Computed properties of Ti4V2CN5 (P3m1)

This crystal was built from Nb4V2CN5 (P3m1; itself made from NbN by substitution) by replacing Nb by Ti.

How was it computed?
The geometry is from r2SCAN (our DFT code, 500 eV cutoff) under symmetry constraints. Values from PBEsol (our DFT code) follow a separate relaxation.

Computing times, on virtual CPUs of a shared Intel Xeon server
Method | k-points | One run
r2SCAN (our DFT code) | 14×14×2 | 99 s on 1 CPU
PBEsol (our DFT code) | 14×14×2 | 64 s on 1 CPU
mBEEF (VASP) | 14×14×2 | not given
SCAN (VASP) | 14×14×2 | not given
HSE06 (our DFT code) | 13×13×2 | 70 s on 6 CPUs
PBEsol+DMFT (w2dynamics) | 16×16×2 | not given
One run is the wall time to compute the 12-atom cell from scratch, at fixed geometry with those k-points, plus any analysis of its bands, orbitals and charges, which differs between methods. DMFT's k-points and times are for primitive cells, which can have fewer atoms, and one run covers its bands and all the iterations of its loop.

The formation energy's elemental references include diamond-cubic C. The resistivity is only the part that phonons cause in a perfect, ordered crystal, by the Boltzmann equation with harmonic phonons and no thermal expansion. In tests, half of 74 compounds measured 1.1 to 2 times r2SCAN's value, or 1.2 to 2.1 times PBEsol's, in part from their defects. A quarter measured more, carbides often several times as much, and a few about a third less than was computed. With a mean free path under about 3 nm a real metal's resistivity begins to saturate. That is left out, and may be why PBEsol puts titanium's and vanadium's about 25% high. Vanadium's is 60% high in r2SCAN, which makes its coupling too strong. The mean over directions is the inverse of the mean conductivity, and is near a polycrystal's value.

Where are the atoms?
The crystal is trigonal (P3m1). Its primitive cell in fractional coordinates:
a, b, c = 2.886, 2.886, 15.386 Å; α, β, γ = 90°, 90°, 120°
C 0 0 0.9993
N 0 0 0.1693
N 0 0 0.4976
N 0 0 0.3369
N 0 0 0.8281
N 0 0 0.6684
V 0.3333 0.6667 0.417
V 0.3333 0.6667 0.7495
Ti 0.6667 0.3333 0.2486
Ti 0.3333 0.6667 0.083
Ti 0.6667 0.3333 0.5833
Ti 0.6667 0.3333 0.9191

What does the calculation predict?
Property | r2SCAN | PBEsol
Formation energy (eV/atom) | −1.426 | −1.419
Volume per atom (Å³) | 9.25 | 9.06
Resistivity from phonons at 300 K (mean over directions), in μΩ cm | 97.8 | 57.4
Bulk modulus (GPa) | n/a | 302

It has no band gap in r2SCAN, and the states at the Fermi level are mainly Ti d and V d. It has none in HSE06 either. Dynamical mean-field theory (PBEsol+DMFT in w2dynamics; U = 4.6 eV and J = 0.57 eV on Ti d; U = 5.8 eV and J = 0.64 eV on V d; a static U of 6 eV on N p) describes the paramagnet at 600 K. Such results depend on U and J, and some true Mott insulators stay metals. The paramagnet is a Fermi liquid. It has a mass enhancement of 1.2 and no large unscreened d moment.

What is known of its stability?
At 0 K, r2SCAN finds no imaginary vibration in a supercell of 600 atoms.